Computed properties of Hg6STe5 (C222)

This crystal was modelled from Cd6STe5 (C222; itself made from CdTe by substitution) by replacing Cd by Hg.

We optimised the atoms and lattice with plane-wave r2SCAN in our DFT code, keeping the symmetry. For comparison we relaxed it with PBEsol (our DFT code).

Computing times, on virtual CPUs of a shared AMD EPYC server
Method | k-points | One run
r2SCAN (our DFT code) | 4×4×4 | 81 s on 2 CPUs
PBEsol (our DFT code) | 4×4×4 | 1.8 min on 1 CPU
r2SCAN-L (VASP) | 4×4×4 | not given
r2SCANh (VASP) | 2×2×2 | not given
One run is the wall time to compute the 12-atom cell from scratch, at fixed geometry with those k-points, plus any analysis of its bands, orbitals and charges, which differs between methods.

The formation energy's elemental references include the S8 molecule. For the thermal conductivity, force constants were fitted to randomly displaced supercells, with k-meshes of their own, for the phonons' Boltzmann equation with three-phonon, four-phonon and isotope scattering. The crystal is perfect, ordered and at its 0 K volume, and conduction and scattering by electrons are left out. With PBEsol, half of about 90 measured crystals came within a fifth and nine in ten within a factor of 1.7, not counting the softest and most anharmonic, for which no value is given. Heat that tunnels between modes is added, by Wigner's formula. Where a gap was too narrow for Born charges, long-range dipole forces are left out, which in tests changed a value by up to about 10%. Where vibrations are sensitive to thermal motion, as here, PBEsol has typically come out a sixth too low. A random alloy can conduct several times less than an ordered one, and tens of times less if its masses differ widely. A review of the runs doubts the band gap from r2SCANh (VASP), as the k-points may have missed a band edge, or a crossing of bands.

The crystal is orthorhombic, C222 (No. 21), with a = 6.469 Å, b = 19.339 Å, c = 6.478 Å. Its sites are S 2a (0, 0, 0); Hg 8l (0.261, 0.5772, 0.230), 4k (1/4, 1/4, 0.263); Te 4g (0, 0.3341, 0), 4h (0, 0.1611, 1/2), 2c (0, 1/2, 1/2).

At 0 K, r2SCAN finds no imaginary vibration at the zone centre, though the machine-learned potential PET-OMAD-S finds a vibration that is very soft or unstable.

Formation energy (eV/atom): r2SCAN gives −0.192, PBEsol gives −0.145
Volume per atom (Å³): r2SCAN gives 33.77, PBEsol gives 32.81
Mean lattice thermal conductivity at 300 K (W/(m K)): PBEsol gives 0.61

It has no band gap in r2SCAN.